Relaxed structures: BaBiBO4

Films of BaBiBO4 were cut with (001) or (110) faces. Each has the bulk's composition, and bare surfaces. Indices refer to the conventional cell of the ordered crystal (C2/m). The in-plane lattice was held at the bulk's, and all atoms relaxed.

BaBiBO4 (C2/m), relaxed in PBEsol:
{"group": "C2/m", "cell": {"a": 12.878, "b": 5.142, "c": 6.521, "beta": 101.54}, "sites": [["B", "4i", 0.1084, 0, 0.667], ["Ba", "4i", 0.1773, 0, 0.2115], ["Bi", "4i", 0.0422, 0.5, 0.7589], ["O", "4i", 0.0397, 0, 0.8051], ["O", "4i", 0.1502, 0.5, 0.0347], ["O", "8j", 0.141, 0.2334, 0.5973]]}

BaBiBO4 (C2/m), relaxed in r2SCAN+D3(BJ)-ATM:
{"group": "C2/m", "cell": {"a": 13.067, "b": 5.151, "c": 6.548, "beta": 101.36}, "sites": [["B", "4i", 0.1095, 0, 0.6682], ["Ba", "4i", 0.1761, 0, 0.2108], ["Bi", "4i", 0.0477, 0.5, 0.7602], ["O", "4i", 0.0427, 0, 0.8066], ["O", "4i", 0.1561, 0.5, 0.0276], ["O", "8j", 0.141, 0.2324, 0.5979]]}

The (001) surface of BaBiBO4 (C2/m), 12.8 Å film, relaxed in HSE06:
28
Lattice="7.1412 0.0776 0 -1.9112 4.7854 0 0 0 24.5373" pbc="T T F"
O 5.648 0.776 6.874
O 4.629 3.329 6.874
B 4.778 4.683 7.008
Bi -0.493 2.578 7.316
O 0.787 0.314 7.362
Ba 3.201 1.279 7.871
O 2.101 3.614 8.864
O -0.91 2.411 9.304
O 2.022 0.808 10.371
Ba 4.601 4.612 10.513
Bi 1.133 3.227 10.588
B 3.068 1.226 11.178
O 4.018 0.325 11.562
O 3.136 2.533 11.562
O -0.261 1.176 12.976
O -1.291 3.754 12.976
B 0.688 0.275 13.359
Bi 0.712 3.059 13.949
Ba 4.386 1.752 14.024
O 1.735 0.693 14.166
O 2.756 3.875 15.233
O -0.255 2.673 15.673
Ba 0.556 0.222 16.667
O 2.97 1.186 17.175
Bi 2.339 3.709 17.221
B 4.209 1.681 17.53
O 5.25 0.802 17.664
O 4.358 3.035 17.664

The (001) surface of BaBiBO4 (C2/m), 12.8 Å film, relaxed in PBEsol:
28
Lattice="6.9333 0.0003 0 -1.9072 4.7755 0 0 0 24.5373" pbc="T T F"
O 5.469 0.714 6.808
O 4.456 3.25 6.808
B 4.596 4.604 6.984
Bi -0.45 2.589 7.323
O 0.8 0.32 7.409
Ba 3.152 1.259 7.971
O 2.023 3.577 8.914
O 5.923 2.366 9.304
O 1.896 0.757 10.401
Ba 4.354 4.508 10.499
Bi 0.963 3.154 10.616
B 2.92 1.167 11.257
O 3.863 0.257 11.659
O 2.977 2.475 11.659
O -0.231 1.194 12.878
O -1.252 3.751 12.878
B 0.712 0.284 13.28
Bi 0.761 3.073 13.921
Ba 4.303 1.719 14.038
O 1.736 0.694 14.136
O 2.735 3.861 15.234
O -0.299 2.649 15.623
Ba 0.48 0.192 16.566
O 2.831 1.131 17.128
Bi 2.174 3.637 17.215
B 4.062 1.622 17.554
O 5.096 0.737 17.729
O 4.202 2.977 17.729

The (001) surface of BaBiBO4 (C2/m), 12.8 Å film, relaxed in r2SCAN:
28
Lattice="7.0774 0.046 0 -1.9154 4.796 0 0 0 24.5373" pbc="T T F"
O 5.57 0.741 6.818
O 4.548 3.3 6.818
B 4.684 4.651 7
Bi -0.508 2.578 7.308
O 0.741 0.296 7.441
Ba 3.17 1.266 7.901
O 2.092 3.616 8.891
O 6.08 2.428 9.288
O 1.976 0.789 10.382
Ba 4.522 4.587 10.472
Bi 1.079 3.212 10.604
B 3.011 1.203 11.213
O 3.954 0.295 11.605
O 3.069 2.511 11.605
O -0.238 1.19 12.932
O -1.268 3.77 12.932
B 0.706 0.282 13.324
Bi 0.723 3.069 13.934
Ba 4.357 1.74 14.065
O 1.741 0.696 14.156
O 2.799 3.898 15.25
O -0.291 2.665 15.647
Ba 0.547 0.219 16.636
O 2.975 1.189 17.096
Bi 2.309 3.703 17.229
B 4.195 1.676 17.537
O 5.224 0.79 17.719
O 4.331 3.027 17.719

The (001) surface of BaBiBO4 (C2/m), 12.8 Å film, relaxed in r2SCAN+D3(BJ)-ATM:
28
Lattice="7.026 0.0339 0 -1.9096 4.7815 0 0 0 24.5373" pbc="T T F"
O 5.52 0.729 6.798
O 4.503 3.275 6.798
B 4.632 4.622 6.997
Bi -0.507 2.57 7.312
O 0.725 0.29 7.471
Ba 3.149 1.258 7.919
O 2.073 3.6 8.907
O 5.998 2.396 9.283
O 1.949 0.779 10.387
Ba 4.468 4.557 10.466
Bi 1.046 3.19 10.612
B 2.978 1.19 11.228
O 3.916 0.28 11.623
O 3.032 2.496 11.623
O -0.229 1.193 12.914
O -1.254 3.759 12.914
B 0.709 0.284 13.31
Bi 0.731 3.064 13.925
O 1.738 0.694 14.15
Ba 4.335 1.732 14.071
O 2.806 3.893 15.254
O -0.296 2.654 15.631
Ba 0.539 0.215 16.619
O 2.962 1.183 17.067
Bi 2.284 3.685 17.225
B 4.171 1.666 17.54
O 5.193 0.778 17.739
O 4.3 3.014 17.739

The (110) surface of BaBiBO4 (C2/m), 9.5 Å film, relaxed in HSE06:
28
Lattice="6.5803 0.0345 0 -1.262 7.029 0 0 0 22.1225" pbc="T T F"
Bi 1.973 0.801 6.739
O 3.238 2.953 7.032
O -0.463 6.258 7.185
B 4.047 3.284 8.042
Ba 1.011 4.328 8.125
O 3.307 0.036 8.265
O 5.243 2.7 8.454
O 1.534 1.482 8.785
O 3.631 4.303 8.963
B 2.638 0.763 9.248
Ba 4.544 7.01 9.359
O -0.206 4.912 10.367
O 3.032 0.799 10.528
Bi 4.857 3.635 10.595
Bi 1.755 2.414 11.527
O 3.58 5.249 11.594
O 0.237 1.102 11.756
Ba 0.806 6.068 12.763
B 3.974 5.286 12.875
O 2.98 1.746 13.16
O 5.078 4.566 13.337
O 1.369 3.348 13.668
O 3.305 6.012 13.857
Ba 5.601 1.721 13.997
B 2.564 2.765 14.081
O -0.768 6.786 14.937
O 3.374 3.096 15.09
Bi 4.639 5.247 15.384

The (110) surface of BaBiBO4 (C2/m), 9.5 Å film, relaxed in PBEsol:
28
Lattice="6.5214 -0.0005 0 -1.2872 6.8127 0 0 0 22.1225" pbc="T T F"
Bi 1.9 0.735 6.732
O 3.206 2.769 7.004
O -0.585 5.975 7.23
B 3.989 3.083 8.058
Ba 0.961 4.124 8.133
O 1.952 6.755 8.282
O 5.183 2.475 8.47
O 1.476 1.43 8.814
O 3.558 4.082 8.983
B 2.581 0.692 9.264
Ba 4.428 6.7 9.368
O -0.108 4.626 10.44
O 2.991 0.742 10.548
Bi 4.815 3.358 10.647
Bi 1.706 2.465 11.475
O 3.531 5.081 11.575
O 0.108 1.198 11.683
Ba 0.807 5.935 12.755
B 3.941 5.131 12.859
O 2.963 1.741 13.14
O 5.046 4.393 13.309
O 1.338 3.348 13.652
O 3.282 5.88 13.841
Ba 5.561 1.699 13.99
B 2.533 2.739 14.065
O -0.702 6.661 14.893
O 3.316 3.054 15.118
Bi 4.622 5.088 15.391

The (110) surface of BaBiBO4 (C2/m), 9.5 Å film, relaxed in r2SCAN:
28
Lattice="6.5668 0.0091 0 -1.2862 6.9596 0 0 0 22.1225" pbc="T T F"
Bi 1.913 0.771 6.72
O 3.23 2.87 7.023
O -0.555 6.155 7.187
B 4.024 3.193 8.052
Ba 0.976 4.244 8.107
O 1.973 6.945 8.255
O 5.222 2.602 8.463
O 1.5 1.457 8.793
O 3.596 4.2 8.982
B 2.607 0.726 9.241
Ba 4.471 6.892 9.375
O -0.191 4.837 10.383
O 3.021 0.773 10.519
Bi 4.845 3.53 10.626
Bi 1.73 2.43 11.496
O 3.555 5.186 11.603
O 0.2 1.114 11.74
Ba 0.818 6.027 12.747
B 3.969 5.234 12.882
O 2.979 1.759 13.141
O 5.075 4.502 13.329
O 1.354 3.357 13.66
O 3.317 5.974 13.868
Ba 5.599 1.716 14.015
B 2.551 2.766 14.07
O -0.723 6.755 14.935
O 3.345 3.089 15.1
Bi 4.663 5.189 15.402

The (110) surface of BaBiBO4 (C2/m), 9.5 Å film, relaxed in r2SCAN+D3(BJ)-ATM:
28
Lattice="6.5484 0.0031 0 -1.2888 6.9067 0 0 0 22.1225" pbc="T T F"
Bi 1.888 0.761 6.722
O 3.222 2.84 7.023
O -0.583 6.094 7.193
B 4.009 3.157 8.06
Ba 0.965 4.201 8.109
O 1.95 6.879 8.252
O 5.206 2.564 8.469
O 1.485 1.445 8.799
O 3.575 4.152 8.995
B 2.593 0.714 9.241
Ba 4.442 6.824 9.384
O -0.185 4.788 10.392
O 3.014 0.765 10.516
Bi 4.831 3.477 10.637
Bi 1.721 2.43 11.486
O 3.537 5.142 11.606
O 0.188 1.117 11.731
Ba 0.821 5.99 12.739
B 3.959 5.194 12.882
O 2.976 1.755 13.127
O 5.066 4.463 13.323
O 1.346 3.343 13.653
O 3.313 5.936 13.87
Ba 5.587 1.706 14.014
B 2.543 2.751 14.063
O -0.703 6.717 14.93
O 3.33 3.067 15.099
Bi 4.664 5.147 15.4
